Relaxed structures from a DFT study of La on Ge's site in GeSi (F-43m)

They can include metastable forms and reference structures, such as a clean host or a free molecule. Learned potentials proposed many of the starting structures, and made any amorphous part.

A periodic cell (Ge26LaSi27, charge -2, net moment 1 μB), relaxed in HSE06:
54
Lattice="-8.3202 0 8.3202 0 8.3202 8.3202 -8.3202 8.3202 0" pbc="T T T"
Ge -2.651 2.653 0.063
Ge -5.582 2.812 2.801
Ge -8.316 11.12 2.824
Ge -11.206 8.338 2.94
Si -6.962 6.996 4.122
Si -4.187 4.217 4.184
Si -9.748 9.776 4.197
Ge -8.353 8.349 5.548
Ge -5.518 11.033 5.541
Ge -8.375 2.765 5.614
Ge -2.806 2.829 5.607
Ge -0.102 5.462 5.555
Ge -5.574 5.625 5.551
Ge -5.625 0.09 5.702
Si -6.937 4.198 6.927
Si -9.721 6.952 6.942
Si -4.147 6.989 6.939
Si -6.943 9.709 6.948
Si -12.515 9.789 6.994
Si -9.772 12.525 7.021
Ge -8.33 5.562 8.339
Ge -11.116 8.347 8.317
Ge -8.345 11.095 8.333
Ge -5.379 13.645 8.317
Ge -5.599 2.809 8.384
Ge -2.802 5.618 8.405
Ge -5.548 8.342 8.355
Si -15.471 9.764 9.572
Si -12.549 6.981 9.675
Si -6.939 6.953 9.732
Si -9.726 9.718 9.733
Si -12.52 12.524 9.696
Si -6.974 12.514 9.709
Si -9.717 4.193 9.753
Si -4.168 9.729 9.769
Si -9.836 15.449 9.765
Ge -13.972 8.437 11.011
Ge -11.135 5.599 11.091
Ge -8.319 8.336 11.135
Ge -11.122 11.126 11.095
Ge -13.868 13.877 11.112
Ge -8.4 13.946 11.061
Si -9.731 6.971 12.521
Si -12.47 9.66 12.457
Si -6.959 9.753 12.532
Si -15.224 12.489 12.528
Si -9.676 12.489 12.479
Si -12.599 15.252 12.632
Ge -11.026 8.422 13.948
Ge -11.074 13.842 13.868
Si -14.408 14.322 14.34
Si -12.314 12.299 15.251
Si -9.463 9.568 15.488
La -15.935 15.707 16.344

A periodic cell (Ge26LaSi27, charge +1), relaxed in DD-RSH-CAM:
54
Lattice="-8.3202 0 8.3202 0 8.3202 8.3202 -8.3202 8.3202 0" pbc="T T T"
Ge -2.745 0.347 2.715
Ge -5.577 2.91 2.741
Ge -8.361 5.498 2.947
Si -4.159 4.258 4.142
Si -6.928 7.018 4.151
Si -9.638 9.861 4.215
Ge -5.277 0.101 5.264
Ge -5.558 5.593 5.545
Ge -8.337 8.351 5.549
Ge -8.268 2.655 5.634
Ge -2.759 2.911 5.56
Ge -11.044 5.497 5.58
Si -6.922 4.172 6.913
Si -9.698 6.95 6.931
Si -4.162 7.016 6.914
Si -12.416 9.745 6.892
Si -6.945 9.752 6.923
Si -9.672 12.584 6.987
Ge -5.656 2.638 8.256
Ge -11.022 2.794 8.267
Ge -8.315 5.545 8.301
Ge -2.972 5.479 8.349
Ge -13.835 5.599 8.288
Ge -11.084 8.335 8.302
Ge -5.569 8.35 8.312
Ge -8.336 11.111 8.323
La -8.527 15.435 8.465
Si -15.487 9.578 9.501
Si -4.24 9.862 9.613
Si -9.721 4.213 9.706
Si -12.502 7.015 9.71
Si -6.943 6.95 9.682
Si -9.718 9.727 9.707
Si -12.62 12.313 9.678
Si -7.004 12.587 9.661
Si -10.484 14.777 10.467
Ge -8.284 2.785 11.001
Ge -5.59 5.496 11.025
Ge -13.946 8.436 11.016
Ge -11.092 5.623 11.078
Ge -8.311 8.336 11.07
Ge -11.114 11.079 11.105
Si -12.268 15.102 12.253
Si -6.906 9.747 12.406
Si -9.722 7.016 12.487
Si -12.492 9.685 12.479
Si -15.257 12.465 12.456
Si -9.688 12.33 12.597
Ge -8.297 5.592 13.812
Ge -13.866 11.097 13.848
Ge -11.029 8.437 13.932
Si -14.855 15.25 14.838
Si -12.486 12.471 15.242
Si -9.521 9.601 15.464

A periodic cell (Ge26LaSi27, net moment 1 μB), relaxed in DD-RSH-CAM:
54
Lattice="-8.3202 0 8.3202 0 8.3202 8.3202 -8.3202 8.3202 0" pbc="T T T"
Ge -2.658 0.244 2.643
Ge -5.555 2.869 2.741
Ge -8.327 5.463 2.924
Si -4.152 4.245 4.132
Si -6.928 7.011 4.138
Si -9.641 9.83 4.168
Ge -5.297 0.068 5.286
Ge -2.758 2.868 5.531
Ge -5.553 5.586 5.534
Ge -8.335 8.351 5.538
Ge -8.288 2.672 5.63
Ge -11.072 5.53 5.563
Si -6.925 4.179 6.914
Si -9.705 6.956 6.926
Si -4.154 7.007 6.91
Si -12.446 9.749 6.885
Si -6.932 9.744 6.916
Si -9.668 12.548 6.943
Ge -5.642 2.665 8.274
Ge -11.043 2.806 8.259
Ge -2.932 5.451 8.301
Ge -13.85 5.606 8.278
Ge -8.316 5.558 8.302
Ge -11.095 8.347 8.294
Ge -5.554 8.348 8.316
Ge -8.328 11.103 8.315
La -8.587 15.502 8.563
Si -15.485 9.616 9.511
Si -4.19 9.826 9.629
Si -9.721 4.212 9.703
Si -12.51 7.016 9.702
Si -6.937 6.954 9.691
Si -9.717 9.726 9.704
Si -12.609 12.355 9.684
Si -6.97 12.559 9.658
Si -10.542 14.579 10.516
Ge -8.275 2.804 11.019
Ge -13.945 8.445 11.014
Ge -5.569 5.53 11.058
Ge -11.09 5.631 11.073
Ge -8.305 8.346 11.08
Ge -11.112 11.089 11.099
Si -12.267 15.173 12.255
Si -6.901 9.748 12.437
Si -9.72 7.018 12.491
Si -12.497 9.704 12.478
Si -15.267 12.498 12.453
Si -9.699 12.357 12.597
Ge -8.296 5.602 13.825
Ge -13.871 11.123 13.847
Ge -11.034 8.446 13.928
Si -14.937 15.293 14.91
Si -12.482 12.497 15.248
Si -9.535 9.624 15.467

A periodic cell (Ge26LaSi27, charge -1), relaxed in DD-RSH-CAM:
54
Lattice="-8.3202 0 8.3202 0 8.3202 8.3202 -8.3202 8.3202 0" pbc="T T T"
Ge -2.65 2.657 0.053
Ge -5.576 2.824 2.801
Ge -2.803 5.582 2.78
Ge -2.935 0.058 2.983
Si -6.957 7.005 4.122
Si -4.195 4.229 4.188
Si -9.734 9.781 4.196
Ge -0.087 5.507 5.514
Ge -8.349 8.349 5.547
Ge -8.38 2.77 5.617
Ge -2.803 2.841 5.589
Ge -11.077 5.529 5.558
Ge -5.58 5.632 5.557
Ge -5.528 11.056 5.552
Ge -5.644 0.107 5.686
Si -6.942 4.202 6.927
Si -9.714 6.948 6.94
Si -4.154 7.005 6.935
Si -6.942 9.712 6.943
Si -12.492 9.785 7.001
Si -9.749 12.54 7.017
La -7.782 15.634 8.099
Ge -8.33 5.561 8.34
Ge -11.104 8.335 8.323
Ge -8.334 11.099 8.328
Ge -5.393 13.696 8.324
Ge -5.587 2.818 8.368
Ge -2.812 5.622 8.389
Ge -5.55 8.349 8.355
Si -15.431 9.745 9.552
Si -9.71 4.186 9.747
Si -12.531 6.986 9.702
Si -6.938 6.955 9.725
Si -9.726 9.731 9.73
Si -12.516 12.525 9.697
Si -6.977 12.524 9.715
Si -4.174 9.745 9.758
Si -9.925 15.407 9.864
Ge -13.954 8.447 11.021
Ge -5.544 5.567 11.104
Ge -8.321 8.34 11.118
Ge -16.621 11.099 11.112
Ge -11.119 11.135 11.095
Ge -8.4 13.937 11.086
Si -9.749 7.001 12.507
Si -12.474 9.692 12.465
Si -6.978 9.77 12.514
Si -15.222 12.489 12.499
Si -9.688 12.489 12.492
Si -12.608 15.25 12.642
Ge -11.04 8.441 13.948
Si -14.39 14.362 14.344
Si -12.324 12.321 15.263
Si -9.473 9.573 15.469

A periodic cell (Ge26LaSi27, charge -2, net moment 1 μB), relaxed in DD-RSH-CAM:
54
Lattice="-8.3202 0 8.3202 0 8.3202 8.3202 -8.3202 8.3202 0" pbc="T T T"
Ge -2.641 2.644 0.061
Ge -5.586 2.814 2.8
Ge -8.315 11.119 2.82
Ge -11.21 8.345 2.944
Si -6.961 6.998 4.118
Si -4.188 4.218 4.183
Si -9.746 9.781 4.198
Ge -8.353 8.349 5.547
Ge -5.517 11.029 5.539
Ge -2.806 2.83 5.608
Ge -0.102 5.464 5.554
Ge -5.575 5.628 5.55
Ge -5.633 0.086 5.708
Si -6.937 4.197 6.924
Si -9.72 6.952 6.942
Si -4.144 6.992 6.937
Si -6.944 9.709 6.948
Si -12.515 9.787 6.997
Si -9.771 12.529 7.025
Ge -8.329 5.56 8.338
Ge -11.115 8.346 8.319
Ge -8.345 11.095 8.334
Ge -5.371 13.638 8.316
Ge -5.604 2.804 8.386
Ge -2.799 5.626 8.408
Ge -5.546 8.342 8.355
Si -15.484 9.757 9.561
Si -12.557 6.986 9.674
Si -6.939 6.953 9.732
Si -9.727 9.718 9.734
Si -12.52 12.525 9.691
Si -6.977 12.522 9.708
Si -9.72 4.195 9.753
Si -4.17 9.733 9.768
Si -9.838 15.464 9.765
Ge -13.981 8.446 11.006
Ge -11.139 5.603 11.09
Ge -8.319 8.337 11.135
Ge -11.124 11.128 11.095
Ge -13.865 13.877 11.112
Ge -8.405 13.953 11.058
Si -9.734 6.976 12.522
Si -12.468 9.656 12.455
Si -6.962 9.755 12.533
Si -15.222 12.488 12.525
Si -9.672 12.487 12.477
Si -12.599 15.255 12.633
Ge -8.381 11.079 13.941
Ge -11.071 13.842 13.864
Ge -11.02 8.43 13.955
Si -14.4 14.312 14.333
Si -12.304 12.292 15.245
Si -9.447 9.551 15.502
La -15.935 15.684 16.362

A periodic cell (Ge26LaSi27, charge -1), relaxed in HSE06:
54
Lattice="-8.3202 0 8.3202 0 8.3202 8.3202 -8.3202 8.3202 0" pbc="T T T"
Ge -2.679 0.103 2.658
Ge -5.52 2.831 2.734
Ge -8.243 5.506 2.814
Si -4.132 4.226 4.13
Si -6.897 7.001 4.129
Si -9.652 9.772 4.125
Ge -5.38 0.059 5.353
Ge -2.744 2.82 5.506
Ge -11.093 5.564 5.548
Ge -5.522 5.583 5.535
Ge -8.319 8.339 5.525
Si -6.919 4.184 6.897
Si -9.701 6.956 6.923
Si -4.118 6.982 6.938
Si -6.913 9.734 6.907
Si -12.463 9.754 6.884
Si -9.661 12.51 6.91
Ge -13.836 5.624 8.245
Ge -5.662 2.658 8.279
Ge -11.051 2.819 8.259
Ge -8.31 5.553 8.3
Ge -5.537 8.339 8.319
Ge -11.093 8.352 8.288
Ge -8.302 11.102 8.312
Ge -11.223 13.702 8.306
La -8.836 15.664 8.558
Si -15.483 9.587 9.515
Si -4.138 9.781 9.64
Si -6.892 12.542 9.632
Si -9.706 4.199 9.712
Si -6.924 6.942 9.698
Si -12.488 6.998 9.7
Si -9.701 9.718 9.696
Si -12.62 12.335 9.687
Si -10.575 14.362 10.608
Ge -8.264 2.784 11.031
Ge -13.915 8.434 11.015
Ge -11.066 5.628 11.084
Ge -8.289 8.349 11.088
Ge -11.117 11.058 11.089
Ge -13.876 13.844 11.083
Si -12.357 15.244 12.333
Si -9.687 7.004 12.509
Si -12.486 9.685 12.493
Si -6.908 9.775 12.452
Si -15.273 12.495 12.47
Si -9.742 12.482 12.467
Ge -8.251 5.616 13.867
Ge -11.014 8.435 13.934
Ge -13.843 11.132 13.854
Ge -8.335 11.111 13.851
Si -15.055 15.406 15.086
Si -12.457 12.52 15.259
Si -9.534 9.742 15.386

A periodic cell (Ge26LaSi27, charge -1), relaxed in DD-RSH-CAM:
54
Lattice="-8.3202 0 8.3202 0 8.3202 8.3202 -8.3202 8.3202 0" pbc="T T T"
Ge -2.664 0.102 2.641
Ge -5.521 2.837 2.732
Ge -8.242 5.506 2.82
Si -4.13 4.228 4.129
Si -6.895 7.005 4.13
Si -9.653 9.771 4.125
Ge -5.371 0.068 5.342
Ge -2.74 2.825 5.506
Ge -11.096 5.568 5.548
Ge -5.518 5.586 5.536
Ge -8.319 8.339 5.526
Si -6.918 4.189 6.896
Si -9.7 6.957 6.923
Si -4.114 6.984 6.942
Si -6.913 9.735 6.908
Si -12.458 9.757 6.883
Si -9.659 12.515 6.913
Ge -13.836 5.63 8.243
Ge -5.671 2.65 8.274
Ge -11.05 2.817 8.261
Ge -8.311 5.553 8.301
Ge -5.538 8.338 8.319
Ge -11.093 8.352 8.287
Ge -8.303 11.102 8.313
Ge -11.236 13.69 8.306
La -8.84 15.628 8.55
Si -15.501 9.575 9.499
Si -4.142 9.783 9.641
Si -6.894 12.547 9.63
Si -9.707 4.201 9.714
Si -6.924 6.941 9.698
Si -12.489 7.002 9.702
Si -9.701 9.717 9.696
Si -12.632 12.323 9.693
Si -10.583 14.348 10.614
Ge -8.265 2.779 11.027
Ge -13.921 8.441 11.01
Ge -11.066 5.632 11.085
Ge -8.288 8.35 11.088
Ge -11.118 11.055 11.09
Ge -13.876 13.845 11.086
Si -12.35 15.249 12.325
Si -6.91 9.781 12.449
Si -9.686 7.008 12.511
Si -12.487 9.684 12.496
Si -15.273 12.493 12.47
Si -9.747 12.482 12.472
Ge -8.248 5.62 13.868
Ge -11.007 8.441 13.943
Ge -13.843 11.133 13.857
Ge -8.335 11.109 13.855
Si -15.048 15.415 15.078
Si -12.455 12.521 15.26
Si -9.519 9.736 15.405

A periodic cell (Ge26LaSi27, atomic moments summing to 0.5 μB), relaxed in r2SCAN:
54
Lattice="-8.3202 0 8.3202 0 8.3202 8.3202 -8.3202 8.3202 0" pbc="T T T"
Ge -2.69 2.682 0.052
Ge -0.035 2.675 2.703
Ge -5.557 2.86 2.788
Ge -8.347 5.597 2.816
Ge -3.01 0.05 3.033
Si -4.168 4.241 4.187
Si -6.926 7.011 4.153
Si -9.748 9.745 4.207
Ge -8.36 2.808 5.614
Ge -2.767 2.871 5.582
Ge -11.065 5.531 5.585
Ge -5.55 5.628 5.565
Ge -8.335 8.351 5.562
Ge -5.643 0.248 5.668
Si -6.924 4.216 6.938
Si -4.137 7.012 6.94
Si -6.924 9.726 6.939
Si -9.702 6.957 6.951
Si -12.452 9.832 7.011
Si -9.674 12.554 6.985
La -8.058 15.531 8.083
Ge -13.712 5.457 8.329
Ge -8.325 5.564 8.341
Ge -5.547 8.348 8.349
Ge -11.088 8.355 8.321
Ge -8.31 11.107 8.329
Ge -5.592 2.817 8.375
Ge -2.795 5.601 8.359
Si -15.406 9.644 9.511
Si -9.711 4.179 9.73
Si -12.483 7.001 9.72
Si -6.934 6.955 9.719
Si -9.709 9.744 9.724
Si -12.487 12.501 9.713
Si -6.963 12.545 9.699
Si -4.186 9.738 9.76
Si -10.026 15.277 10.04
Ge -13.921 8.43 11.036
Ge -5.573 5.526 11.083
Ge -11.09 5.585 11.104
Ge -8.308 8.352 11.102
Ge -11.094 11.125 11.109
Si -15.262 12.356 12.373
Si -9.708 7 12.498
Si -12.459 9.697 12.479
Si -6.993 9.822 12.473
Si -9.696 12.494 12.505
Si -12.694 15.165 12.708
Ge -8.309 5.462 13.728
Ge -11.019 8.431 13.94
Ge -13.845 11.079 13.858
Si -14.427 14.598 14.442
Si -12.357 12.358 15.273
Si -9.501 9.638 15.438
